Relaxed structures: Pt6GaPb

Biaxial strain was applied to Pt6GaPb in the (100) plane. Positive strain is tensile. The atoms and the rest of the lattice relaxed, so that the only stress is the imposed one.

Pt6GaPb (P4/mmm), +0.5% biaxial strain in the (100) plane, relaxed in r2SCAN (VASP):
{"group": "Pmmm", "cell": {"a": 3.981, "b": 4.027, "c": 8.064}, "sites": [["Ga", "1c", 0, 0, 0.5], ["Pb", "1a", 0, 0, 0], ["Pt", "1f", 0.5, 0.5, 0], ["Pt", "1h", 0.5, 0.5, 0.5], ["Pt", "2r", 0, 0.5, 0.2667], ["Pt", "2s", 0.5, 0, 0.2689]]}

Pt6GaPb (P4/mmm), +0.5% biaxial strain in the (100) plane, relaxed in PBE (VASP):
{"group": "Pmmm", "cell": {"a": 4.013, "b": 4.061, "c": 8.119}, "sites": [["Ga", "1c", 0, 0, 0.5], ["Pb", "1a", 0, 0, 0], ["Pt", "1f", 0.5, 0.5, 0], ["Pt", "1h", 0.5, 0.5, 0.5], ["Pt", "2r", 0, 0.5, 0.2667], ["Pt", "2s", 0.5, 0, 0.2687]]}

Pt6GaPb (P4/mmm), +1% biaxial strain in the (100) plane, relaxed in r2SCAN (VASP):
{"group": "Pmmm", "cell": {"a": 3.954, "b": 4.047, "c": 8.104}, "sites": [["Ga", "1c", 0, 0, 0.5], ["Pb", "1a", 0, 0, 0], ["Pt", "1f", 0.5, 0.5, 0], ["Pt", "1h", 0.5, 0.5, 0.5], ["Pt", "2r", 0, 0.5, 0.2658], ["Pt", "2s", 0.5, 0, 0.2703]]}

Pt6GaPb (P4/mmm), +1% biaxial strain in the (100) plane, relaxed in PBE (VASP):
{"group": "Pmmm", "cell": {"a": 3.986, "b": 4.081, "c": 8.159}, "sites": [["Ga", "1c", 0, 0, 0.5], ["Pb", "1a", 0, 0, 0], ["Pt", "1f", 0.5, 0.5, 0], ["Pt", "1h", 0.5, 0.5, 0.5], ["Pt", "2r", 0, 0.5, 0.2657], ["Pt", "2s", 0.5, 0, 0.2701]]}

Pt6GaPb (P4/mmm), +1.5% biaxial strain in the (100) plane, relaxed in r2SCAN (VASP):
{"group": "Pmmm", "cell": {"a": 3.927, "b": 4.067, "c": 8.144}, "sites": [["Ga", "1c", 0, 0, 0.5], ["Pb", "1a", 0, 0, 0], ["Pt", "1f", 0.5, 0.5, 0], ["Pt", "1h", 0.5, 0.5, 0.5], ["Pt", "2r", 0, 0.5, 0.2648], ["Pt", "2s", 0.5, 0, 0.2717]]}

Pt6GaPb (P4/mmm), +1.5% biaxial strain in the (100) plane, relaxed in PBE (VASP):
{"group": "Pmmm", "cell": {"a": 3.959, "b": 4.101, "c": 8.2}, "sites": [["Ga", "1c", 0, 0, 0.5], ["Pb", "1a", 0, 0, 0], ["Pt", "1f", 0.5, 0.5, 0], ["Pt", "1h", 0.5, 0.5, 0.5], ["Pt", "2r", 0, 0.5, 0.2648], ["Pt", "2s", 0.5, 0, 0.2714]]}

Pt6GaPb (P4/mmm), +1.5% biaxial strain in the (100) plane, other dimensions held, relaxed in r2SCAN (VASP):
{"group": "Pmmm", "cell": {"a": 4.007, "b": 4.067, "c": 8.144}, "sites": [["Ga", "1c", 0, 0, 0.5], ["Pb", "1a", 0, 0, 0], ["Pt", "1f", 0.5, 0.5, 0], ["Pt", "1h", 0.5, 0.5, 0.5], ["Pt", "2r", 0, 0.5, 0.2676], ["Pt", "2s", 0.5, 0, 0.2708]]}

Pt6GaPb (P4/mmm), +1.5% biaxial strain in the (100) plane, other dimensions held, relaxed in PBE (VASP):
{"group": "Pmmm", "cell": {"a": 4.04, "b": 4.101, "c": 8.2}, "sites": [["Ga", "1c", 0, 0, 0.5], ["Pb", "1a", 0, 0, 0], ["Pt", "1f", 0.5, 0.5, 0], ["Pt", "1h", 0.5, 0.5, 0.5], ["Pt", "2r", 0, 0.5, 0.2676], ["Pt", "2s", 0.5, 0, 0.2705]]}
